Computed properties of CaZrO3 (I4/mcm)

This crystal was built from CaTiO3 (Pm-3m) by replacing Ti by Sn, then replacing Sn by Zr, then relaxing it anew from a structure of space group I4/mcm.

Method
PBE: plane-wave DFT (VASP), gave the structure
HSE06@PBE: hybrid DFT (GPAW), at the PBE geometry
MACE-MPA-0+D3(BJ): machine-learned potential, relaxed for itself

Computing times, on virtual CPUs of a shared server
Method | k-points | One run
PBE (VASP) | 7×7×7 | not given
r2SCAN (VASP) | 7×7×7 | not given
HSE06@PBE (GPAW) | 4×4×4 | 8.1 min on 6 CPUs
MACE-MPA-0+D3(BJ) | n/a | under 1 s on 1 CPU
One run is the wall time to compute the 10-atom cell from scratch, at fixed geometry with those k-points, plus any analysis of its bands, orbitals and charges, which differs between methods.

A machine-learned potential finds that this structure, once disturbed, distorts and gains at least 43 meV per atom.

Structure
The crystal is tetragonal (I4/mcm). Its primitive cell in extended XYZ format, in Å:
10
Lattice="-2.8503 2.8503 4.1402 2.8503 -2.8503 4.1402 2.8503 2.8503 -4.1402" pbc="T T T"
O -0.995 1.855 4.14
O 0.995 1.855 0
O 1.855 0.995 4.14
O 3.845 0.995 0
O 0 0 6.21
O 0 0 2.07
Ca 2.85 0 2.07
Ca 0 2.85 2.07
Zr 0 0 4.14
Zr 0 0 0

Properties
Method | Band gap (eV) | Formation energy (eV/atom) | Volume per atom (Å³) | Harmonic-mean electron mass (m_e)
PBE | 3.74 | −3.263 | 13.45 | 0.864
HSE06@PBE | 5.66 | n/a | n/a | n/a
MACE-MPA-0+D3(BJ) | n/a | −3.425 | 13.43 | n/a

In PBE the gap is nearly direct; the valence edge is mainly O p; the conduction edge is mainly Zr d.

Experiment
A sample of this composition has been made, with a cell that fits Pnma (quoted by Alay-e-Abbas et al., 2017).

Stability
At 0 K, MACE-MPA-0+D3(BJ) finds it unstable, with imaginary vibration at the zone centre (down to 175i cm⁻¹). In PBE another structure, of space group R-3, lies 60 meV/atom lower.